Relaxed structures: GeAs2Te4

In GeAs2Te4, a fraction x of the Ge atoms was replaced by Sn. Every composition used one cell of 14 atoms with 2 of these sites, and the atoms and the lattice relaxed.

GeAs2Te4 (C2/m), relaxed in r2SCAN+rVV10 (VASP):
{"group": "C2/m", "cell": {"a": 7.101, "b": 4.091, "c": 13.584, "beta": 99.85}, "sites": [["As", "4i", 0.0794, 0.5, 0.7312], ["Ge", "2a", 0, 0, 0], ["Te", "4i", 0.1262, 0, 0.3851], ["Te", "4i", 0.209, 0.5, 0.1301]]}

GeAs2Te4 (C2/m), relaxed in rev-vdW-DF2 (VASP):
{"group": "C2/m", "cell": {"a": 7.159, "b": 4.125, "c": 13.382, "beta": 100.12}, "sites": [["As", "4i", 0.0769, 0.5, 0.7256], ["Ge", "2a", 0, 0, 0], ["Te", "4i", 0.1297, 0, 0.3939], ["Te", "4i", 0.2105, 0.5, 0.1335]]}

GeAs2Te4 (C2/m), relaxed in BEEF-vdW (VASP):
{"group": "C2/m", "cell": {"a": 7.232, "b": 4.167, "c": 13.939, "beta": 99.79}, "sites": [["As", "4i", 0.0793, 0.5, 0.7315], ["Ge", "2a", 0, 0, 0], ["Te", "4i", 0.1256, 0, 0.3824], ["Te", "4i", 0.2092, 0.5, 0.1305]]}

SnGeAs4Te8 (C2/m), relaxed in rev-vdW-DF2 (VASP):
{"group": "C2/m", "cell": {"a": 26.572, "b": 4.166, "c": 7.239, "beta": 95.4}, "sites": [["As", "4i", 0.1398, 0.5, 0.2169], ["As", "4i", 0.1401, 0, 0.7129], ["Ge", "2d", 0, 0.5, 0.5], ["Sn", "2a", 0, 0, 0], ["Te", "4i", 0.0694, 0, 0.3666], ["Te", "4i", 0.0714, 0.5, 0.8482], ["Te", "4i", 0.1982, 0, 0.0698], ["Te", "4i", 0.1989, 0.5, 0.5654]]}

SnGeAs4Te8 (C2/m), relaxed in BEEF-vdW (VASP):
{"group": "C2/m", "cell": {"a": 27.721, "b": 4.21, "c": 7.318, "beta": 95.27}, "sites": [["As", "4i", 0.1362, 0, 0.7107], ["As", "4i", 0.1377, 0.5, 0.2178], ["Ge", "2d", 0, 0.5, 0.5], ["Sn", "2a", 0, 0, 0], ["Te", "4i", 0.0679, 0, 0.3668], ["Te", "4i", 0.0696, 0.5, 0.8474], ["Te", "4i", 0.1925, 0, 0.069], ["Te", "4i", 0.1929, 0.5, 0.5633]]}

SnAs2Te4 (C2/m), relaxed in r2SCAN+rVV10 (VASP):
{"group": "C2/m", "cell": {"a": 7.23, "b": 4.165, "c": 13.766, "beta": 99.92}, "sites": [["As", "4i", 0.0763, 0.5, 0.7209], ["Sn", "2a", 0, 0, 0], ["Te", "4i", 0.1282, 0, 0.3908], ["Te", "4i", 0.2134, 0.5, 0.1443]]}

SnAs2Te4 (C2/m), relaxed in rev-vdW-DF2 (VASP):
{"group": "C2/m", "cell": {"a": 7.288, "b": 4.202, "c": 13.543, "beta": 100.23}, "sites": [["As", "4i", 0.0732, 0.5, 0.7151], ["Sn", "2a", 0, 0, 0], ["Te", "4i", 0.1321, 0, 0.3998], ["Te", "4i", 0.2154, 0.5, 0.1483]]}

SnAs2Te4 (C2/m), relaxed in BEEF-vdW (VASP):
{"group": "C2/m", "cell": {"a": 7.361, "b": 4.246, "c": 14.118, "beta": 99.9}, "sites": [["As", "4i", 0.0762, 0.5, 0.7214], ["Sn", "2a", 0, 0, 0], ["Te", "4i", 0.1276, 0, 0.3881], ["Te", "4i", 0.2137, 0.5, 0.1447]]}
